Relaxed structures: BiSbSeTe2

Films of BiSbSeTe2 with (010) faces were cut to different thicknesses. Each has the bulk's composition, and bare surfaces. Indices refer to the conventional cell of the ordered crystal (Cm). On the hexagonal axes of the simpler crystal in which Se and Te aren't told apart, (010) is of the type {11-20}. The in-plane lattice was held at the bulk's, and all atoms relaxed.

BiSbSeTe2 (Cm), relaxed in PBEsol (VASP):
{"group": "Cm", "cell": {"a": 19.85, "b": 4.244, "c": 7.348, "beta": 97.34}, "sites": [["Bi", "2a", 0.0961, 0, 0.6861], ["Bi", "2a", 0.0998, 0.5, 0.2131], ["Sb", "2a", 0.4005, 0, 0.7927], ["Sb", "2a", 0.407, 0.5, 0.3096], ["Se", "2a", 0.1801, 0, 0.3965], ["Se", "2a", 0.4982, 0, 0.4999], ["Te", "2a", 0.1851, 0.5, 0.8947], ["Te", "2a", 0.3131, 0.5, 0.598], ["Te", "2a", 0.3204, 0, 0.1104], ["Te", "2a", 0.4997, 0.5, 0.9991]]}

The (010) surface of BiSbSeTe2 (Cm), 4.2 Å film, relaxed in PBEsol (VASP):
20
Lattice="7.3487 -0.0013 0 -2.531 19.6876 0 0 0 15.1244" pbc="T T F"
Sb 3.157 11.44 5.467
Te 0.97 13.343 5.479
Te -1.198 9.855 5.623
Bi 1.652 7.899 5.789
Se 3.955 6.407 5.936
Te 4.432 13.355 7.018
Se 2.422 9.901 7.44
Sb -0.454 11.943 7.371
Te -0.975 16.158 7.382
Bi 3.922 17.817 7.491
Bi 5.188 7.974 7.634
Se 3.688 0.057 7.684
Te 0.29 6.314 7.743
Sb 0.812 2.1 7.753
Te 5.698 3.512 8.107
Se 2.689 16.251 9.188
Bi 0.386 17.743 9.335
Te 0.068 0.011 9.502
Te 2.235 3.499 9.646
Sb 4.422 1.597 9.657

The (010) surface of BiSbSeTe2 (Cm), 6.4 Å film, relaxed in PBEsol (VASP):
30
Lattice="7.3487 -0.0013 0 -2.531 19.6876 0 0 0 17.2489" pbc="T T F"
Te 6.024 3.773 6.302
Sb 1.08 2.229 6.425
Se 3.085 5.856 6.48
Bi 0.837 7.355 6.452
Te 5.376 9.451 6.52
Te 1.742 12.074 6.478
Te -1.109 16.499 6.491
Bi 3.68 18.31 6.48
Se 3.888 0.479 6.657
Sb 4.412 12.006 7.175
Te 0.117 0.455 8.624
Sb 4.809 2.171 8.624
Te 2.202 3.785 8.624
Te -0.458 5.745 8.624
Bi 4.332 7.436 8.624
Se 1.66 8.905 8.624
Sb 0.137 11.136 8.624
Te -1.524 14.761 8.624
Se 2.774 16.887 8.624
Bi 0.309 18.416 8.624
Sb 4.412 12.006 10.074
Se 3.888 0.479 10.591
Te 5.376 9.451 10.729
Sb 1.08 2.229 10.824
Se 3.085 5.856 10.769
Bi 0.837 7.355 10.797
Te 1.742 12.074 10.771
Te -1.109 16.499 10.758
Bi 3.68 18.31 10.769
Te 6.024 3.773 10.947

The (010) surface of BiSbSeTe2 (Cm), 8.5 Å film, relaxed in PBEsol (VASP):
40
Lattice="7.3487 -0.0013 0 -2.531 19.6876 0 0 0 19.3733" pbc="T T F"
Te -1.114 16.194 6.312
Te 5.961 3.423 6.514
Se 3.718 6.398 6.503
Te -1.224 9.885 6.478
Te 1.074 13.455 6.537
Se 3.739 0.038 6.643
Bi 3.737 17.771 6.631
Sb 1.042 1.952 6.662
Bi 1.433 7.91 6.693
Sb 3.321 11.646 6.721
Sb 4.672 1.798 8.406
Bi 4.938 7.869 8.384
Sb -0.256 11.83 8.382
Te 4.669 13.423 8.409
Bi 0.167 17.753 8.382
Te 2.371 3.621 8.482
Se 2.387 9.819 8.485
Se 2.568 16.23 8.505
Te 0.074 -0.001 8.563
Te 0.08 6.165 8.59
Te -1.191 9.842 10.81
Te -1.185 16.008 10.784
Se 3.834 6.386 10.868
Te 1.106 13.465 10.891
Se 1.121 19.663 10.888
Sb 1.01 1.986 10.991
Te 5.934 3.579 10.965
Bi 1.433 7.909 10.992
Sb 3.407 11.642 10.967
Bi 3.673 17.712 10.989
Sb 4.586 1.802 12.653
Bi 5.003 7.927 12.742
Se 2.474 9.882 12.73
Sb -0.224 11.796 12.712
Bi 0.167 17.753 12.68
Te 2.34 3.611 12.837
Te 0.041 0.041 12.895
Te 4.696 13.267 12.86
Se 2.452 16.242 12.871
Te 0.152 6.35 13.061
